Crystal record: Ni4CuAgAl2 (Cmmm)

Ni4CuAgAl2 was derived from Ni2CuAl (I4/mmm) by replacing 50% of the Cu by Ag in an ordered pattern.

Our DFT code relaxed the cell in r2SCAN, with our DFT code's soft PAW datasets, plane waves to 500 eV, Gaussian smearing of 0.1 eV. A copy was also relaxed with the hybrid HSE06 (our DFT code) and PBEsol (our DFT code).

Computing times, on virtual CPUs of a shared Intel Xeon server
Method | k-points | One run
r2SCAN (our DFT code) | 9×9×7 | 2.3 min on 1 CPU
PBEsol (our DFT code) | 9×9×7 | 51 s on 1 CPU
LAK (VASP) | 9×9×7 | not given
r2SCAN-L (VASP) | 9×9×7 | not given
HSE06 (our DFT code) | 7×7×6 | 1.8 min on 4 CPUs
HISS (our DFT code) | 7×7×6 | 91 s on 4 CPUs
One run is the wall time to compute the 8-atom cell from scratch, at fixed geometry with those k-points, plus any analysis of its bands, orbitals and charges, which differs between methods.

The properties listed below are for a state with no moment on Ni. HSE06 tends to make a metal's bands too wide and its moments too large, so a GGA is often nearer to measurement. The density of states is a broadened average over interpolated bands, and can be 20% or more from the value at the Fermi level itself.

The crystal is orthorhombic, Cmmm (No. 65), with a = 5.399 Å, b = 6.533 Å, c = 5.452 Å. Its sites are Al 2b (0, 1/2, 0), 2d (0, 0, 1/2); Ni 8m (1/4, 1/4, 0.264); Ag 2a (0, 0, 0); Cu 2c (0, 1/2, 1/2).

Property | Method and value
Formation energy (eV/atom) | r2SCAN gives −0.259, HSE06 gives −0.277, PBEsol gives −0.301
Volume per atom (Å³) | r2SCAN gives 12.02, HSE06 gives 12.09, PBEsol gives 11.92
Bulk modulus (GPa) | HSE06 gives 165, PBEsol gives 179
Density of states within 0.4 eV of E_F (states/eV per atom) | r2SCAN gives 0.40, HSE06 gives 0.26, PBEsol gives 0.43
Shear modulus (GPa) | HSE06 gives 64, PBEsol gives 68
Debye temperature from elasticity (K) | HSE06 gives 413, PBEsol gives 425

It has no band gap in r2SCAN. It has none in HSE06 or HISS either. The force field EAM disagrees on the shear modulus, giving 26 GPa. The machine-learned potential SevenNet-0 has no result, as it relaxes the crystal to another structure.

At 0 K, r2SCAN finds no imaginary vibration at the zone centre. Its r2SCAN energy of mixing from Ni2CuAl and Ni2AgAl in the I4/mmm structure is +11 meV/atom.